Relaxed structures: LiNbFeSn

Superlattices of LiNbFeSn and LiTaFeSn were built with (110) interfaces. Each has n planes of Nb and then n of Ta, and n was varied. Each stands free: its atoms and lattice relaxed, so the two kinds of layer share one in-plane lattice. The two pure crystals are given unstrained, in the same structure.

LiNbFeSn (F-43m), relaxed in r2SCAN (VASP):
{"group": "F-43m", "cell": {"a": 6.12}, "sites": [["Fe", "4b", 0, 0, 0.5], ["Li", "4a", 0, 0, 0], ["Nb", "4d", 0.25, 0.25, 0.75], ["Sn", "4c", 0.25, 0.25, 0.25]]}

Li2TaNbFe2Sn2 (P-4m2), 1 + 1 superlattice, relaxed in PBEsol (GPAW):
{"group": "P-4m2", "cell": {"a": 4.306, "c": 6.091}, "sites": [["Fe", "2g", 0, 0.5, 0.7509], ["Li", "2g", 0, 0.5, 0.2508], ["Nb", "1c", 0.5, 0.5, 0.5], ["Sn", "1b", 0.5, 0.5, 0], ["Sn", "1d", 0, 0, 0.5], ["Ta", "1a", 0, 0, 0]]}

Li2TaNbFe2Sn2 (Pmn21), 2 + 2 superlattice, relaxed in PBEsol (GPAW):
{"group": "Pmn2_1", "cell": {"a": 4.306, "b": 8.613, "c": 6.091}, "sites": [["Fe", "2a", 0, 0.3743, 0.4993], ["Fe", "2a", 0, 0.8758, 0.5007], ["Li", "2a", 0, 0.3753, 0.9991], ["Li", "2a", 0, 0.8747, 0.0009], ["Nb", "2a", 0, 0.6249, 0.2495], ["Sn", "2a", 0, 0.125, 0.7507], ["Sn", "2a", 0, 0.6251, 0.7494], ["Ta", "2a", 0, 0.125, 0.2505]]}

LiTaFeSn (F-43m), relaxed in PBEsol (GPAW):
{"group": "F-43m", "cell": {"a": 6.089}, "sites": [["Fe", "4b", 0, 0, 0.5], ["Li", "4a", 0, 0, 0], ["Sn", "4c", 0.25, 0.25, 0.25], ["Ta", "4d", 0.25, 0.25, 0.75]]}
